Relaxed structures: ZrS2

The crystal structure of ZrS2 was changed from P42/nmc to P21/c, I41/amd, Pca21 or Fm-3m. The composition was held, and the atoms and the lattice relaxed within each structure's symmetry.

ZrS2 (P42/nmc), unstable to distortion according to a learned potential, relaxed in r2SCAN (VASP):
{"group": "P4_2/nmc", "origin": 2, "cell": {"a": 4.409, "c": 6.417}, "sites": [["S", "4d", 0.25, 0.25, 0.0521], ["Zr", "2b", 0.25, 0.75, 0.75]]}

ZrS2 (P42/nmc), unstable to distortion according to a learned potential, relaxed in WC (ABINIT):
{"group": "P4_2/nmc", "origin": 2, "cell": {"a": 4.371, "c": 6.301}, "sites": [["S", "4d", 0.25, 0.25, 0.0448], ["Zr", "2b", 0.25, 0.75, 0.75]]}

ZrS2 (P21/c), relaxed in r2SCAN (VASP):
{"group": "P2_1/c", "cell": {"a": 6.16, "b": 6.409, "c": 6.382, "beta": 99.72}, "sites": [["S", "4e", 0.0791, 0.1399, 0.8213], ["S", "4e", 0.4277, 0.7334, 0.9915], ["Zr", "4e", 0.2877, 0.0599, 0.2028]]}

ZrS2 (I41/amd), relaxed in r2SCAN (VASP):
{"group": "I4_1/amd", "origin": 2, "cell": {"a": 5.081, "c": 11.188}, "sites": [["S", "8e", 0, 0.25, 0.1023], ["Zr", "4a", 0, 0.25, 0.875]]}

ZrS2 (Pca21), relaxed in r2SCAN (VASP):
{"group": "Pca2_1", "cell": {"a": 6.43, "b": 6.103, "c": 6.177}, "sites": [["S", "4a", 0.118, 0.915, 0.1267], ["S", "4a", 0.2488, 0.4352, 0.9899], ["Zr", "4a", 0.0586, 0.7205, 0.7395]]}

ZrS2 (Fm-3m), unstable to distortion according to a learned potential, relaxed in WC (ABINIT):
{"group": "Fm-3m", "cell": {"a": 6.195}, "sites": [["S", "8c", 0.25, 0.25, 0.25], ["Zr", "4a", 0, 0, 0]]}
